Relaxed structures: RhAuCd4

In RhAuCd4, every Au atom was replaced by Cu, Ag or Pt. Each began in the structure of RhAuCd4, and the atoms and the lattice relaxed within its symmetry.

RhAuCd4 (I422), relaxed in PBEsol (Quantum ESPRESSO):
{"group": "I422", "cell": {"a": 6.469, "c": 5.602}, "sites": [["Au", "2b", 0, 0, 0.5], ["Cd", "8j", 0.1711, 0.3289, 0.75], ["Rh", "2a", 0, 0, 0]]}

RhCuCd4 (I422), held on the lattice of RhAuCd4, relaxed in PBEsol (Quantum ESPRESSO):
{"group": "I422", "cell": {"a": 6.47, "c": 5.602}, "sites": [["Cd", "8j", 0.2153, 0.2847, 0.75], ["Cu", "2b", 0, 0, 0.5], ["Rh", "2a", 0, 0, 0]]}
